Relaxed structures: GaAlAs2

The amount of Se in strained GaAlAs2 was varied, by putting it in place of one As atom (site 1 of 4) in cells of 32, 16 and 8 atoms. In each cell the atoms and the lattice normal to the strained plane relaxed.

Se substituting for As (site 1 of 4) in GaAlAs2 (Cm), under -0.8% of biaxial strain in the (100) plane ({0001} on the underlying hexagonal axes), 6.25% Se, relaxed in PBEsol (GPAW):
32
Lattice="-6.8837 3.983 -0.0044 -6.8837 -3.983 -0.0044 0.012 3.983 13.2824" pbc="T T T"
As -5.747 -1.992 0.822
As -9.17 -0.002 0.814
As -2.287 0.002 0.819
As -5.754 1.992 0.847
Al -5.723 -1.992 3.269
Ga -9.208 -0.093 3.273
Ga -2.324 0.093 3.277
Al -5.706 1.991 3.298
As -7.976 -1.991 4.183
As -11.497 0.01 4.166
As -4.613 -0.01 4.171
Se -8.03 1.992 4.16
Al -4.59 -0.012 6.637
Al -4.59 3.995 6.637
Ga -1.125 1.991 6.654
Ga -8.006 1.991 6.755
As -9.192 -0.017 7.477
As -12.599 1.991 7.488
As -5.681 1.991 7.483
As -9.192 4 7.477
Al -9.169 3.986 9.949
Ga -5.715 1.991 9.965
Al -2.285 3.98 9.953
Ga -5.721 5.974 9.965
As -8.029 1.991 10.784
As -11.453 3.981 10.8
As -4.569 3.985 10.804
As -8.03 5.974 10.797
Al -8.02 1.991 13.249
Ga -11.466 3.982 13.265
Ga -4.582 3.984 13.269
Al -8.025 5.974 13.258

Se substituting for As (site 1 of 4) in GaAlAs2 (Cm), under -0.8% of biaxial strain in the (100) plane ({0001} on the underlying hexagonal axes), 12.5% Se, relaxed in PBEsol (GPAW):
16
Lattice="-3.4252 -1.9913 6.6653 3.4586 1.9917 6.6807 -6.8837 3.983 -0.0151" pbc="T T T"
Ga -2.315 0.077 3.294
Al -5.704 1.986 3.301
As -1.095 1.978 4.213
As -4.6 3.987 4.166
Al -4.578 -0.007 6.638
Al -4.581 3.998 6.635
Ga -1.127 1.999 6.681
Ga -7.991 1.995 6.764
As -2.302 0.02 7.505
As -5.666 1.994 7.496
As 1.175 1.997 7.508
As -2.311 3.977 7.524
Al -2.267 0.001 9.964
Ga -5.721 1.901 9.96
As -1.147 1.982 10.854
Se -4.556 3.982 10.869

Se substituting for As (site 1 of 4) in GaAlAs2 (Cm), under -0.8% of biaxial strain in the (100) plane ({0001} on the underlying hexagonal axes), 25% Se, relaxed in PBEsol (GPAW) (doubtful):
8
Lattice="0 -3.983 0 6.8832 0 0.0885 -3.3532 1.9915 6.738" pbc="T T T"
Ga 2.312 0 0.169
As 1.087 -1.992 0.918
As 4.639 0 0.856
Ga 4.645 0 3.338
Al 1.199 -1.991 3.388
Se -1.075 -1.991 4.332
As 2.332 0 4.257
Al 2.381 0 6.729
